Sn4PbS2Se3 (Imm2)

Sn4PbS2Se3 was modelled from Pb5S2Se3 (Immm; itself made from PbSe by substitution) by replacing 80% of the Pb by Sn in an ordered pattern.

Structure relaxed by r2SCAN in a DFT program. Relaxed separately: PBEsol, the machine-learned potential PET-OMat-S and the hybrid HSE06.

Computing times, on virtual CPUs of a shared Intel Xeon server
Method | k-points | One run
r2SCAN | 6×6×6 | 3.8 min on 2 CPUs
PBEsol | 6×6×6 | 3.4 min on 1 CPU
HSE06 | 4×4×4 | 2.5 min on 4 CPUs
PET-OMat-S | n/a | under 1 s on 1 CPU
One run is the wall time to compute the 10-atom cell from scratch, at fixed geometry with those k-points, plus any analysis of its bands, orbitals and charges, which differs between methods. Semilocal runs correct the energies, forces and stresses of HSE06 for a coarse k-mesh, and a single run's time leaves them out.

The formation energy's elemental references include the S8 molecule.

Property | r2SCAN | PBEsol | PET-OMat-S | HSE06
Formation energy (eV/atom) | −0.463 | −0.470 | −0.453 | −0.416
Volume per atom (Å³) | 27.07 | 25.63 | 27.27 | 27.19

It has no band gap in r2SCAN.

The polar vibrations of monochalcogenides of Ge, Sn or Pb are sensitive to the pseudopotential, the basis and, with a narrow gap or none, the k-mesh. Under one functional, two programs can differ on them by tens of cm⁻¹, and even on whether the cell is stable, so a difference between methods needn't come from the functional. At 0 K, r2SCAN finds it unstable, with imaginary vibration at the zone centre (down to 90i cm⁻¹).

The crystal is orthorhombic (Imm2). Its primitive cell in POSCAR format:
Sn4PbS2Se3
1.0
-4.1865 0 0
0 5.9856 0
2.0932 -2.9928 -10.8038
S Se Pb Sn
2 3 1 4
Direct
0.7095 0.2095 0.4191
0.3076 0.8076 0.6152
0.103 0.603 0.2059
0.5061 0.0061 0.0121
0.9033 0.4033 0.8065
0.6981 0.6981 0.3962
0.0956 0.0956 0.1912
0.4939 0.4939 0.9878
0.8909 0.8909 0.7818
0.2922 0.2922 0.5843

Pb has 4 S at 3.00 to 3.16 and 2 Se at 2.93 Å.